Tetragonal YAu4Ag2 from first principles

This crystal was built from LaAu4Ag2 (I4/mmm) by replacing La by Y.

How was it computed?
The DFT code relaxed the cell in r2SCAN, with the DFT code's soft PAW datasets, plane waves to 500 eV, Gaussian smearing of 0.1 eV. A copy was also relaxed with PBEsol and the machine-learned potential PET-MAD-S 1.6.

Computing times, on virtual CPUs of a shared AMD EPYC server
Method | k-points | One run
r2SCAN | 8×8×8 | 63 s on 1 CPU
PBEsol | 8×8×8 | 26 s on 1 CPU
r2SCAN+SOC | 8×8×8 | 65 s on 2 CPUs
HSE06 | 7×7×7 | 39 s on 8 CPUs
HSE12s | 7×7×7 | 44 s on 8 CPUs
PET-MAD-S 1.6 | n/a | under 1 s on 1 CPU
One run is the wall time to compute the 7-atom cell from scratch, at fixed geometry with those k-points, plus any analysis of its bands, orbitals and charges, which differs between methods.

The resistivity is only the part that phonons cause in a perfect, ordered crystal, by the Boltzmann equation with harmonic phonons and no thermal expansion. In tests, half of 74 compounds measured 1.1 to 2 times r2SCAN's value, or 1.2 to 2.1 times PBEsol's, in part from their defects. A quarter measured more, carbides often several times as much, and a few about a third less than was computed. Spin-orbit coupling is left out, and can matter with Au: in tests with Ta, W, Re, Ir and Pt, leaving it out put the resistivity 4 to 36% low. The mean over directions is the inverse of the mean conductivity, and is near a polycrystal's value.

Where are the atoms?
The crystal is tetragonal (I4/mmm). Its primitive cell in fractional coordinates:
a, b, c = 5.698, 5.698, 5.698 Å; α, β, γ = 102.73°, 102.73°, 124°
Ag 0.75 0.25 0.5
Ag 0.25 0.75 0.5
Y 0 0 0
Au 0.3026 0.3026 0.6052
Au 0.6974 0.6974 0.3948
Au 0.3026 0.6974 0
Au 0.6974 0.3026 0

What does the calculation predict?
Property | r2SCAN | PBEsol | PET-MAD-S 1.6
Formation energy (eV/atom) | −0.421 | −0.383 | −0.410
Volume per atom (Å³) | 19.34 | 18.75 | 19.49
Resistivity from phonons at 300 K (mean over directions), in μΩ cm | 26.0 | 23.5 | n/a
Bulk modulus (GPa) | n/a | 129 | 109

It has no band gap in r2SCAN. It has none in HSE06 or HSE12s either.

What is known of its stability?
At 0 K, r2SCAN finds no imaginary vibration in a supercell of 56 atoms.